Computed properties of AlB7As8 (Fmm2)

This crystal was built from AlB7N8 (Fmm2; itself made from BN by substitution) by replacing N by As.

Method
Structure relaxed by r2SCAN+D3(BJ) in the program VASP. Also run on that structure: the hybrid HSE06@PBE (GPAW).

Computing times, on virtual CPUs of a shared server
Method | k-points | One run
r2SCAN+D3(BJ) (VASP) | 5×5×5 | not given
r2SCAN+D3(BJ) (GPAW) | 5×5×5 | 52 min on 8 CPUs
r2SCAN+rVV10 (VASP) | 5×5×5 | not given
HSE06@PBE (GPAW) | 3×3×3 | 4.7 min on 4 CPUs
One run is the wall time to compute the 16-atom cell from scratch, at fixed geometry with those k-points, plus any analysis of its bands, orbitals and charges, which differs between methods.

The cell's proportions changed by 23% as it relaxed. A machine-learned potential finds that this structure, once disturbed, distorts and gains at least 483 meV per atom. The HSE06@PBE k-mesh misses a band edge, which was reached by a step of 0.18 eV along the r2SCAN+D3(BJ) bands. In r2SCAN+D3(BJ), the conduction edge lies off the points of symmetry and was only roughly located, which at times puts the electron mass 10% or more off.

Structure
The crystal is orthorhombic (Fmm2). Its primitive cell in fractional coordinates:
a, b, c = 9.558, 6.914, 8.212 Å; α, β, γ = 77.85°, 45.01°, 57.14°
B 0.4998 0.4998 0.0002
B 0.0831 0.0831 0.9169
B 0.5003 0.0002 0.9998
B 0.0831 0.5838 0.9169
B 0.0002 0.5003 0.4997
B 0.5838 0.0831 0.4162
B 0.9998 0.9998 0.5002
As 0.3373 0.8293 0.1707
As 0.9167 0.9167 0.0833
As 0.3334 0.3334 0.1666
As 0.9473 0.4013 0.0527
As 0.8334 0.8334 0.6666
As 0.4013 0.9473 0.5987
As 0.8293 0.3373 0.6627
As 0.4014 0.4014 0.5986
Al 0.5833 0.5833 0.4167

Stability
At 0 K, the machine-learned potential MACE-MPA-0+D3(BJ) finds it unstable, with imaginary vibration at the zone centre (down to 222i cm⁻¹). In r2SCAN+D3(BJ) it is unstable against its elements.

Properties
Property | r2SCAN+D3(BJ) | HSE06@PBE
Band gap (eV) | 0.67 | 0.94
Formation energy (eV/atom) | 0.388 | n/a
Volume per atom (Å³) | 19.28 | n/a
Harmonic-mean electron mass (m_e) | 0.303 | n/a

In r2SCAN+D3(BJ) the gap is indirect; the valence edge is mainly As p; the conduction edge is mainly B p. The tight-binding model GFN1-xTB disagrees on the band gap, giving 0.19 eV. PBE+D3(BJ) in the program VASP disagrees on the band gap, giving 0.29 eV.